Relaxed structures: Ti5Sn3

In Ti5Sn3, one Sn atom in 12 was replaced by Al, Ge or Sb. All runs used one cell of 32 atoms, in which the atoms and the lattice relaxed.

Ti5Sn3 (P63/mcm), relaxed in HSEsol:
{"group": "P6_3/mcm", "cell": {"a": 7.937, "c": 5.347}, "sites": [["Sn", "6g", 0, 0.392, 0.75], ["Ti", "4d", "1/3", "2/3", 0], ["Ti", "6g", 0, 0.2426, 0.25]]}

Al substituting for Sn in Ti5Sn3 (P63/mcm), 1 in 12, relaxed in r2SCAN:
{"group": "Amm2", "cell": {"a": 10.819, "b": 13.873, "c": 8.018}, "sites": [["Al", "2a", 0, 0, 0.6025], ["Sn", "2b", 0.5, 0, 0.6116], ["Sn", "4c", 0.2475, 0, 0.3944], ["Sn", "4d", 0, 0.1946, 0.1911], ["Sn", "4e", 0.5, 0.196, 0.1974], ["Sn", "8f", 0.2489, 0.1965, 0.8049], ["Ti", "2a", 0, 0, 0.2519], ["Ti", "2b", 0.5, 0, 0.2472], ["Ti", "4c", 0.2412, 0, 0.7559], ["Ti", "4d", 0, 0.115, 0.8692], ["Ti", "4e", 0.5, 0.1215, 0.8807], ["Ti", "8f", 0.1231, 0.1639, 0.5007], ["Ti", "8f", 0.2518, 0.1198, 0.1208], ["Ti", "8f", 0.3749, 0.1666, 0.501]]}

Al substituting for Sn in Ti5Sn3 (P63/mcm), 1 in 12, relaxed in PBEsol:
{"group": "Amm2", "cell": {"a": 10.719, "b": 13.773, "c": 7.959}, "sites": [["Al", "2a", 0, 0, 0.6026], ["Sn", "2b", 0.5, 0, 0.6112], ["Sn", "4c", 0.2476, 0, 0.3946], ["Sn", "4d", 0, 0.1948, 0.1914], ["Sn", "4e", 0.5, 0.196, 0.1974], ["Sn", "8f", 0.2489, 0.1966, 0.8047], ["Ti", "2a", 0, 0, 0.2505], ["Ti", "2b", 0.5, 0, 0.247], ["Ti", "4c", 0.242, 0, 0.7565], ["Ti", "4d", 0, 0.1153, 0.8697], ["Ti", "4e", 0.5, 0.1215, 0.8806], ["Ti", "8f", 0.123, 0.164, 0.5007], ["Ti", "8f", 0.2518, 0.1196, 0.1207], ["Ti", "8f", 0.3748, 0.1666, 0.5009]]}

Al substituting for Sn in Ti5Sn3 (P63/mcm), 1 in 12, relaxed in HSEsol:
{"group": "Amm2", "cell": {"a": 10.666, "b": 13.702, "c": 7.92}, "sites": [["Al", "2b", 0.5, 0, 0.6032], ["Sn", "2a", 0, 0, 0.6105], ["Sn", "4c", 0.2521, 0, 0.3944], ["Sn", "4d", 0, 0.1964, 0.1978], ["Sn", "4e", 0.5, 0.1951, 0.1914], ["Sn", "8f", 0.2511, 0.1967, 0.8045], ["Ti", "2a", 0, 0, 0.2454], ["Ti", "2b", 0.5, 0, 0.2507], ["Ti", "4c", 0.2575, 0, 0.7577], ["Ti", "4d", 0, 0.1205, 0.8817], ["Ti", "4e", 0.5, 0.1142, 0.8709], ["Ti", "8f", 0.1251, 0.1667, 0.5009], ["Ti", "8f", 0.2482, 0.1194, 0.1199], ["Ti", "8f", 0.3767, 0.1639, 0.5003]]}

Al substituting for Sn in Ti5Sn3 (P63/mcm), 1 in 12, relaxed in HSE06:
{"group": "Amm2", "cell": {"a": 10.761, "b": 13.814, "c": 7.985}, "sites": [["Al", "2a", 0, 0, 0.6033], ["Sn", "2b", 0.5, 0, 0.6106], ["Sn", "4c", 0.2481, 0, 0.3944], ["Sn", "4d", 0, 0.1951, 0.1912], ["Sn", "4e", 0.5, 0.1963, 0.1978], ["Sn", "8f", 0.2489, 0.1967, 0.8045], ["Ti", "2a", 0, 0, 0.2517], ["Ti", "2b", 0.5, 0, 0.2452], ["Ti", "4c", 0.242, 0, 0.7577], ["Ti", "4d", 0, 0.1138, 0.8706], ["Ti", "4e", 0.5, 0.1204, 0.8819], ["Ti", "8f", 0.1233, 0.1637, 0.5004], ["Ti", "8f", 0.2518, 0.1192, 0.1196], ["Ti", "8f", 0.3749, 0.1667, 0.501]]}

Ge substituting for Sn in Ti5Sn3 (P63/mcm), 1 in 12, relaxed in r2SCAN:
{"group": "Amm2", "cell": {"a": 10.823, "b": 13.808, "c": 8.027}, "sites": [["Ge", "2a", 0, 0, 0.6093], ["Sn", "2b", 0.5, 0, 0.6118], ["Sn", "4c", 0.2529, 0, 0.3901], ["Sn", "4d", 0, 0.1943, 0.1909], ["Sn", "4e", 0.5, 0.1961, 0.1983], ["Sn", "8f", 0.248, 0.1971, 0.8049], ["Ti", "2a", 0, 0, 0.2642], ["Ti", "2b", 0.5, 0, 0.2454], ["Ti", "4c", 0.239, 0, 0.749], ["Ti", "4d", 0, 0.1161, 0.8682], ["Ti", "4e", 0.5, 0.1213, 0.8815], ["Ti", "8f", 0.1222, 0.161, 0.5022], ["Ti", "8f", 0.2511, 0.1197, 0.1192], ["Ti", "8f", 0.3744, 0.1673, 0.502]]}

Ge substituting for Sn in Ti5Sn3 (P63/mcm), 1 in 12, relaxed in PBEsol:
{"group": "Amm2", "cell": {"a": 10.723, "b": 13.7, "c": 7.97}, "sites": [["Ge", "2b", 0.5, 0, 0.6087], ["Sn", "2a", 0, 0, 0.6119], ["Sn", "4c", 0.2472, 0, 0.3904], ["Sn", "4d", 0, 0.1962, 0.1986], ["Sn", "4e", 0.5, 0.1944, 0.191], ["Sn", "8f", 0.2521, 0.1973, 0.8047], ["Ti", "2a", 0, 0, 0.2459], ["Ti", "2b", 0.5, 0, 0.2638], ["Ti", "4c", 0.2613, 0, 0.749], ["Ti", "4d", 0, 0.1211, 0.8821], ["Ti", "4e", 0.5, 0.1157, 0.8684], ["Ti", "8f", 0.1256, 0.1673, 0.502], ["Ti", "8f", 0.2487, 0.1193, 0.1188], ["Ti", "8f", 0.3779, 0.1611, 0.5022]]}

Ge substituting for Sn in Ti5Sn3 (P63/mcm), 1 in 12, relaxed in HSEsol:
{"group": "Amm2", "cell": {"a": 10.671, "b": 13.656, "c": 7.914}, "sites": [["Ge", "2a", 0, 0, 0.6085], ["Sn", "2b", 0.5, 0, 0.6105], ["Sn", "4c", 0.2527, 0, 0.3911], ["Sn", "4d", 0, 0.1948, 0.1913], ["Sn", "4e", 0.5, 0.1961, 0.1981], ["Sn", "8f", 0.248, 0.1973, 0.8048], ["Ti", "2a", 0, 0, 0.2612], ["Ti", "2b", 0.5, 0, 0.2437], ["Ti", "4c", 0.2404, 0, 0.7514], ["Ti", "4d", 0, 0.1163, 0.8687], ["Ti", "4e", 0.5, 0.1212, 0.881], ["Ti", "8f", 0.1224, 0.1611, 0.5022], ["Ti", "8f", 0.2509, 0.1195, 0.1192], ["Ti", "8f", 0.3745, 0.1672, 0.5019]]}

Ge substituting for Sn in Ti5Sn3 (P63/mcm), 1 in 12, relaxed in HSE06:
{"group": "Amm2", "cell": {"a": 10.764, "b": 13.771, "c": 7.979}, "sites": [["Ge", "2b", 0.5, 0, 0.6082], ["Sn", "2a", 0, 0, 0.6103], ["Sn", "4c", 0.2471, 0, 0.3908], ["Sn", "4d", 0, 0.1962, 0.1982], ["Sn", "4e", 0.5, 0.1949, 0.1913], ["Sn", "8f", 0.252, 0.1972, 0.805], ["Ti", "2a", 0, 0, 0.2427], ["Ti", "2b", 0.5, 0, 0.2611], ["Ti", "4c", 0.2599, 0, 0.7511], ["Ti", "4d", 0, 0.121, 0.8813], ["Ti", "4e", 0.5, 0.1158, 0.8688], ["Ti", "8f", 0.1256, 0.1672, 0.502], ["Ti", "8f", 0.2491, 0.1197, 0.1194], ["Ti", "8f", 0.3775, 0.161, 0.5022]]}

Sb substituting for Sn in Ti5Sn3 (P63/mcm), 1 in 12, relaxed in r2SCAN:
{"group": "Amm2", "cell": {"a": 10.848, "b": 13.899, "c": 8.052}, "sites": [["Sb", "2b", 0.5, 0, 0.6115], ["Sn", "2a", 0, 0, 0.6089], ["Sn", "4c", 0.2478, 0, 0.3891], ["Sn", "4d", 0, 0.1958, 0.1961], ["Sn", "4e", 0.5, 0.196, 0.196], ["Sn", "8f", 0.2502, 0.196, 0.8044], ["Ti", "2a", 0, 0, 0.2434], ["Ti", "2b", 0.5, 0, 0.248], ["Ti", "4c", 0.2512, 0, 0.7525], ["Ti", "4d", 0, 0.1217, 0.8787], ["Ti", "4e", 0.5, 0.1223, 0.8792], ["Ti", "8f", 0.1252, 0.1668, 0.5004], ["Ti", "8f", 0.2506, 0.1219, 0.121], ["Ti", "8f", 0.3752, 0.1656, 0.5004]]}

Sb substituting for Sn in Ti5Sn3 (P63/mcm), 1 in 12, relaxed in PBEsol:
{"group": "Amm2", "cell": {"a": 10.746, "b": 13.786, "c": 7.994}, "sites": [["Sb", "2a", 0, 0, 0.611], ["Sn", "2b", 0.5, 0, 0.609], ["Sn", "4c", 0.252, 0, 0.3893], ["Sn", "4d", 0, 0.1961, 0.1961], ["Sn", "4e", 0.5, 0.1959, 0.1963], ["Sn", "8f", 0.2498, 0.1961, 0.8042], ["Ti", "2a", 0, 0, 0.2483], ["Ti", "2b", 0.5, 0, 0.2436], ["Ti", "4c", 0.2484, 0, 0.7524], ["Ti", "4d", 0, 0.1216, 0.8794], ["Ti", "4e", 0.5, 0.1213, 0.8793], ["Ti", "8f", 0.1248, 0.1656, 0.5004], ["Ti", "8f", 0.2495, 0.1216, 0.1206], ["Ti", "8f", 0.3748, 0.1669, 0.5004]]}

Sb substituting for Sn in Ti5Sn3 (P63/mcm), 1 in 12, relaxed in HSEsol:
{"group": "Amm2", "cell": {"a": 10.696, "b": 13.721, "c": 7.943}, "sites": [["Sb", "2a", 0, 0, 0.6102], ["Sn", "2b", 0.5, 0, 0.6083], ["Sn", "4c", 0.2521, 0, 0.39], ["Sn", "4d", 0, 0.1963, 0.1961], ["Sn", "4e", 0.5, 0.196, 0.1963], ["Sn", "8f", 0.2498, 0.1963, 0.8042], ["Ti", "2a", 0, 0, 0.2467], ["Ti", "2b", 0.5, 0, 0.243], ["Ti", "4c", 0.2488, 0, 0.7535], ["Ti", "4d", 0, 0.1218, 0.8789], ["Ti", "4e", 0.5, 0.1215, 0.8789], ["Ti", "8f", 0.1247, 0.1655, 0.5005], ["Ti", "8f", 0.2496, 0.1215, 0.1209], ["Ti", "8f", 0.3748, 0.1668, 0.5005]]}

Sb substituting for Sn in Ti5Sn3 (P63/mcm), 1 in 12, relaxed in HSE06:
{"group": "Amm2", "cell": {"a": 10.791, "b": 13.839, "c": 8.008}, "sites": [["Sb", "2a", 0, 0, 0.6101], ["Sn", "2b", 0.5, 0, 0.6082], ["Sn", "4c", 0.2521, 0, 0.39], ["Sn", "4d", 0, 0.1963, 0.1962], ["Sn", "4e", 0.5, 0.196, 0.1963], ["Sn", "8f", 0.2498, 0.1963, 0.8042], ["Ti", "2a", 0, 0, 0.2459], ["Ti", "2b", 0.5, 0, 0.2424], ["Ti", "4c", 0.2488, 0, 0.7538], ["Ti", "4d", 0, 0.1217, 0.8791], ["Ti", "4e", 0.5, 0.1213, 0.8789], ["Ti", "8f", 0.1247, 0.1655, 0.5005], ["Ti", "8f", 0.2496, 0.1214, 0.1208], ["Ti", "8f", 0.3748, 0.1668, 0.5005]]}
